Relaxed structures: Hf2Co2Au

Films of Hf2Co2Au were cut with (100) or (101) faces. Each has the bulk's composition, and bare surfaces. Indices refer to the conventional cell of the ordered crystal (P4/mbm). The in-plane lattice was held at the bulk's, and all atoms relaxed.

The (101) surface of Hf2Co2Au (P4/mbm), 10.2 Å film, relaxed in r2SCAN:
35
Lattice="7.0184 0 0 0 7.6998 0 0 0 22.7108" pbc="T T F"
Hf 5.935 1.971 6.706
Co 2.535 6.406 6.914
Au 6.994 6.995 7.144
Co 4.333 0.216 7.401
Hf 1.168 4.289 7.562
Co 1.025 1.712 7.892
Hf 4.685 5.34 8.03
Au 3.537 2.546 8.357
Co 6.142 3.275 8.737
Hf 2.325 7.424 9.059
Hf 5.819 0.686 9.417
Co 2.585 4.848 9.478
Au 0 5.629 9.948
Hf 1.201 2.824 10.321
Co 4.418 6.447 10.349
Hf 4.682 3.921 10.822
Co 0.882 0.253 11.055
Au 3.509 1.123 11.355
Co 6.137 1.994 11.656
Hf 2.336 6.025 11.888
Co 2.6 3.499 12.361
Hf 5.817 7.122 12.39
Au 0 4.317 12.762
Co 4.434 5.098 13.233
Hf 1.2 1.56 13.294
Hf 4.693 2.522 13.652
Co 0.877 6.671 13.974
Au 3.482 7.4 14.354
Hf 2.333 4.606 14.681
Co 5.993 0.534 14.819
Hf 5.851 5.658 15.149
Co 2.686 2.031 15.31
Au 0.025 2.952 15.567
Co 4.484 3.54 15.797
Hf 1.083 0.275 16.005

The (101) surface of Hf2Co2Au (P4/mbm), 10.2 Å film, relaxed in PBEsol:
35
Lattice="6.917 0 0 0 7.6249 0 0 0 22.7108" pbc="T T F"
Hf 5.842 1.989 6.689
Co 2.486 6.381 6.885
Au 6.871 6.941 7.137
Co 4.264 0.24 7.376
Hf 1.171 4.28 7.549
Co 1.02 1.7 7.87
Hf 4.613 5.3 8.014
Au 3.489 2.539 8.364
Co 6.063 3.261 8.734
Hf 2.275 7.371 9.048
Hf 5.733 0.696 9.4
Co 2.549 4.81 9.484
Au 6.915 5.583 9.945
Hf 1.192 2.805 10.317
Co 4.352 6.397 10.339
Hf 4.622 3.881 10.821
Co 0.867 0.256 11.06
Au 3.458 1.112 11.355
Co 6.05 1.969 11.651
Hf 2.295 5.969 11.89
Co 2.565 3.452 12.371
Hf 5.725 7.045 12.393
Au 0.002 4.267 12.766
Co 4.368 5.04 13.226
Hf 1.184 1.529 13.311
Hf 4.642 2.478 13.663
Co 0.854 6.588 13.977
Au 3.428 7.311 14.347
Hf 2.304 4.55 14.697
Co 5.897 0.525 14.841
Hf 5.746 5.57 15.162
Co 2.653 1.985 15.335
Au 0.046 2.908 15.574
Co 4.43 3.468 15.826
Hf 1.075 0.235 16.021
